Relaxed structures: Ga4TeS3

Sheets with different numbers of (100) layers were taken from layered Ga4TeS3, stacked as in the bulk. Indices refer to the conventional cell of the ordered crystal (Cm). On the hexagonal axes of the simpler crystal in which S and Te aren't told apart, (100) is of the type {0001}. Each sheet stands free in vacuum, and its atoms and in-plane lattice relaxed.

A sheet of Ga4TeS3 (Cm), 1 layer, relaxed in HSE06+D3 (VASP):
8
Lattice="3.7357 0.0001 0 -0.0001 6.4248 0 0 0 17.9435" pbc="T T F"
S 0 2.153 6.537
S 1.868 5.366 6.537
Ga 0 0.013 7.54
Ga 1.868 3.218 7.541
Ga 1.868 3.248 9.987
Ga 0 6.371 9.986
S 0 4.277 10.972
Te 1.868 1.054 11.422

A sheet of Ga4TeS3 (Cm), 1 layer, relaxed in rVV10 (our DFT code):
8
Lattice="3.7988 0.0001 0 -0.0001 6.5218 0 0 0 17.9435" pbc="T T F"
S 0 2.187 6.496
S 1.899 5.45 6.507
Ga 0 0.018 7.531
Ga 1.899 3.265 7.525
Ga 1.899 3.287 9.996
Ga 0 6.473 10
S 0 4.341 10.995
Te 1.899 1.067 11.471

A sheet of Ga4TeS3 (Cm), 1 layer, relaxed in r2SCAN+D3(BJ) (our DFT code):
8
Lattice="3.7257 0.0001 0 -0.0001 6.3956 0 0 0 17.9435" pbc="T T F"
S 0 2.145 6.535
S 1.863 5.344 6.547
Ga 1.863 3.201 7.549
Ga 0 0.018 7.553
Ga 1.863 3.226 9.976
Ga 0 6.347 9.979
S 0 4.255 10.961
Te 1.863 1.047 11.423

A sheet of Ga4TeS3 (Cm), 2 layers, relaxed in HSE06+D3 (VASP):
16
Lattice="3.7227 0 0 -0.0002 6.4032 0 0 0 25.9914" pbc="T T F"
S 0 2.126 6.442
S 1.861 5.326 6.415
Ga 1.861 3.194 7.445
Ga 0 6.386 7.43
Ga 1.861 3.226 9.892
Ga 0 6.316 9.875
S 0 4.242 10.895
Te 1.861 1.027 11.302
S 0 0.012 14.699
S 1.861 3.215 14.672
Ga 1.861 1.089 15.695
Ga 0 4.267 15.688
Ga 1.861 1.024 18.139
Ga 3.722 4.299 18.133
S 1.861 5.332 19.116
Te 0 2.121 19.588

A sheet of Ga4TeS3 (Cm), 2 layers, relaxed in rVV10 (our DFT code):
16
Lattice="3.8027 0.0002 0 0 6.5287 0 0 0 25.9914" pbc="T T F"
S 0 2.175 6.527
S 1.902 5.437 6.486
Ga 1.902 3.269 7.539
Ga 0 6.514 7.519
Ga 1.902 3.293 10.012
Ga 0 6.439 9.986
S 0 4.33 11.036
Te 1.902 1.046 11.433
S 1.901 3.278 14.527
S 3.802 0.009 14.572
Ga 1.901 1.112 15.583
Ga 3.802 4.345 15.565
Ga 3.802 4.37 18.036
Ga 1.901 1.043 18.052
S 1.901 5.431 19.028
Te 3.802 2.155 19.526

A sheet of Ga4TeS3 (Cm), 2 layers, relaxed in r2SCAN+D3(BJ) (our DFT code):
16
Lattice="3.7259 0.0001 0 0 6.3985 0 0 0 25.9914" pbc="T T F"
S 1.864 5.326 6.515
S 0.001 2.13 6.552
Ga 0.001 6.383 7.532
Ga 1.864 3.2 7.551
Ga 1.863 3.228 9.98
Ga 0 6.31 9.956
S 0 4.24 10.987
Te 1.863 1.025 11.377
S 3.725 0.01 14.621
S 1.862 3.214 14.582
Ga 1.862 1.09 15.613
Ga 3.725 4.259 15.603
Ga 1.862 1.024 18.038
Ga 3.725 4.288 18.029
S 1.862 5.324 19.007
Te 3.725 2.114 19.486
